Relaxed structures: WRuSi

One point defect at a time was put into WRuSi: Si vacancy (9-fold site); W-on-Si antisite (3-fold site); W vacancy. The perfect cell has 27 atoms. Its lattice was held, and the atoms relaxed.

A neutral Si vacancy (9-fold site) in WRuSi (P31m), 27-atom cell, relaxed in r2SCAN:
{"group": "R3m", "cell": {"a": 10.681, "c": 11.422}, "sites": [["Ru", "9b", 0.0817, 0.1633, 0.3323], ["Ru", "9b", 0.0833, 0.1665, 0.9981], ["Ru", "9b", 0.0865, 0.1729, 0.6711], ["Si", "3a", 0, 0, 0.5061], ["Si", "3a", 0, 0, 0.8332], ["Si", "18c", 0.0025, 0.3356, 0.6657], ["W", "9b", 0.1889, 0.3778, 0.1671], ["W", "9b", 0.1891, 0.3783, 0.496], ["W", "9b", 0.214, 0.428, 0.8352]]}

A neutral Si vacancy (9-fold site) in WRuSi (P31m), 27-atom cell, relaxed in PBEsol:
{"group": "R3m", "cell": {"a": 10.601, "c": 11.502}, "sites": [["Ru", "9b", 0.0818, 0.1635, 0.3314], ["Ru", "9b", 0.083, 0.1661, 0.9987], ["Ru", "9b", 0.0854, 0.1708, 0.6711], ["Si", "3a", 0, 0, 0.505], ["Si", "3a", 0, 0, 0.8339], ["Si", "18c", 0.0003, 0.3323, 0.9993], ["W", "9b", 0.1885, 0.377, 0.498], ["W", "9b", 0.1889, 0.3777, 0.1666], ["W", "9b", 0.2146, 0.4291, 0.8337]]}

A neutral W-on-Si antisite (3-fold site) in WRuSi (P31m), 27-atom cell, relaxed in r2SCAN:
{"group": "R3", "cell": {"a": 10.681, "c": 11.422}, "sites": [["Ru", "9b", 0.0787, 0.5811, 0.6663], ["Ru", "9b", 0.0828, 0.835, 0.6644], ["Ru", "9b", 0.085, 0.5775, 0.9986], ["Si", "3a", 0, 0, 0.3412], ["Si", "3a", 0, 0, 0.6638], ["Si", "9b", 0.0008, 0.6669, 0.4986], ["Si", "9b", 0.006, 0.3381, 0.6677], ["W", "3a", 0, 0, 0.0008], ["W", "9b", 0.1913, 0.4717, 0.4936], ["W", "9b", 0.1918, 0.4735, 0.8401], ["W", "9b", 0.1919, 0.4717, 0.1688]]}

A neutral W-on-Si antisite (3-fold site) in WRuSi (P31m), 27-atom cell, relaxed in PBEsol:
{"group": "R3", "cell": {"a": 10.601, "c": 11.502}, "sites": [["Ru", "9b", 0.078, 0.5815, 0.666], ["Ru", "9b", 0.0825, 0.8347, 0.6652], ["Ru", "9b", 0.0844, 0.5776, 0.9989], ["Si", "3a", 0, 0, 0.3398], ["Si", "3a", 0, 0, 0.6639], ["Si", "9b", 0.0001, 0.6677, 0.4989], ["Si", "9b", 0.0056, 0.3377, 0.6676], ["W", "3a", 0, 0, 0.001], ["W", "9b", 0.191, 0.4728, 0.1684], ["W", "9b", 0.1916, 0.4724, 0.4946], ["W", "9b", 0.1918, 0.4736, 0.8389]]}

A neutral W vacancy in WRuSi (P31m), 27-atom cell, relaxed in r2SCAN:
26
Lattice="-6.1666 0 3.8074 3.0833 -5.3404 3.8074 3.0833 5.3404 3.8074" pbc="T T T"
W 1.27 -2.177 1.921
W -2.52 0.012 1.921
Si 0.146 0.252 1.856
Ru 2.26 -4.003 3.71
Ru -0.767 -1.329 3.748
Ru -4.597 -0.044 3.71
Si -0.035 -3.539 3.822
Si -3.047 -1.799 3.822
Ru 1.565 -0.041 3.807
Ru -0.819 1.335 3.807
Si 3.129 -1.864 3.973
Si -3.179 1.778 3.973
Ru 2.329 4.034 3.963
W 1.298 2.248 5.634
Si -0.007 -0.013 5.693
W 3.512 0.081 5.691
W -1.685 3.082 5.691
W -1.798 -3.113 5.767
W 1.252 -2.326 5.78
W -2.641 -0.079 5.78
Si 3.127 -1.795 7.518
Ru -0.771 -1.335 7.498
Si -3.118 1.81 7.518
Ru 1.553 0.006 7.627
Ru -0.771 1.348 7.627
Si -0.075 -0.13 9.501

A neutral W vacancy in WRuSi (P31m), 27-atom cell, relaxed in PBEsol:
26
Lattice="-6.1205 0 3.8339 3.0602 -5.3005 3.8339 3.0602 5.3005 3.8339" pbc="T T T"
W 1.256 -2.147 1.917
W -2.488 0.014 1.917
Si 0.18 0.312 1.865
Ru 2.249 -3.98 3.72
Ru -4.571 -0.042 3.72
Si -0.029 -3.512 3.844
Si -3.027 -1.781 3.844
Ru -0.761 -1.319 3.773
Ru 1.545 -0.051 3.838
Ru -0.817 1.313 3.838
Si 3.109 -1.854 4.008
Si -3.16 1.765 4.008
Ru 2.317 4.013 4.024
Si -0.001 -0.002 5.736
W 3.464 0.087 5.733
W 1.292 2.237 5.689
W -1.657 3.043 5.733
W -1.782 -3.087 5.8
W 1.221 -2.312 5.816
W -2.613 -0.098 5.816
Ru -0.76 -1.317 7.542
Si 3.106 -1.798 7.559
Si -3.11 1.791 7.559
Ru 1.54 -0.002 7.698
Ru -0.772 1.333 7.698
Si -0.087 -0.151 9.572
